PdCu4Ag2In2 (C2/m)

PdCu4Ag2In2 was modelled from AuAg6In2 (C2/m) by replacing 66.7% of the Ag by Cu in an ordered pattern, then replacing Au by Pd.

How was it computed?
r2SCAN: meta-GGA DFT (our DFT code), gave the structure
HSE06: hybrid DFT (our DFT code), relaxed for itself
PBEsol: plane-wave DFT (our DFT code), relaxed for itself

Computing times, on virtual CPUs of a shared AMD EPYC server
Method | k-points | One run
r2SCAN (our DFT code) | 9×9×4 | 2.1 min on 1 CPU
r2SCAN (VASP) | 9×9×4 | not given
PBEsol (our DFT code) | 9×9×4 | 76 s on 1 CPU
r2SCAN (our DFT code, second run) | 9×9×4 | 98 s on 1 CPU
HSE06 (our DFT code) | 9×9×4 | 78 s on 8 CPUs
One run is the wall time to compute the 9-atom cell from scratch, at fixed geometry with those k-points, plus any analysis of its bands, orbitals and charges, which differs between methods.

HSE06 tends to make a metal's bands too wide and its moments too large, so a GGA is often nearer to measurement. The density of states is a broadened average over interpolated bands, and can be 20% or more from the value at the Fermi level itself.

What does the calculation predict?
Formation energy (eV/atom): r2SCAN gives −0.051, HSE06 gives −0.133, PBEsol gives −0.054
Volume per atom (Å³): r2SCAN gives 15.27, HSE06 gives 15.69, PBEsol gives 14.94
Bulk modulus (GPa): PBEsol gives 130
Density of states at E_F (states/eV per atom): r2SCAN gives 0.32, HSE06 gives 0.26, PBEsol gives 0.33

It has no band gap in r2SCAN. It has none in HSE06 either.

What is known of its stability?
At 0 K, the machine-learned potential PET-OMat-S finds no imaginary vibration in a supercell of 72 atoms.

Where are the atoms?
The crystal is monoclinic (C2/m). Its primitive cell in JSON:
{"lattice_angstrom": [[4.6224, -1.7855, 0.0248], [4.6224, 1.7855, 0.0248], [-2.967, 0.0, 8.3077]], "species": ["Ag", "Ag", "Cu", "Cu", "Cu", "Cu", "In", "In", "Pd"], "fractional": [[0.0095, 0.0095, 0.6624], [0.9905, 0.9905, 0.3376], [0.3276, 0.3276, 0.098], [0.6724, 0.6724, 0.902], [0.3265, 0.3265, 0.4549], [0.6735, 0.6735, 0.5451], [0.3303, 0.3303, 0.7791], [0.6697, 0.6697, 0.2209], [0.0, 0.0, 0.0]]}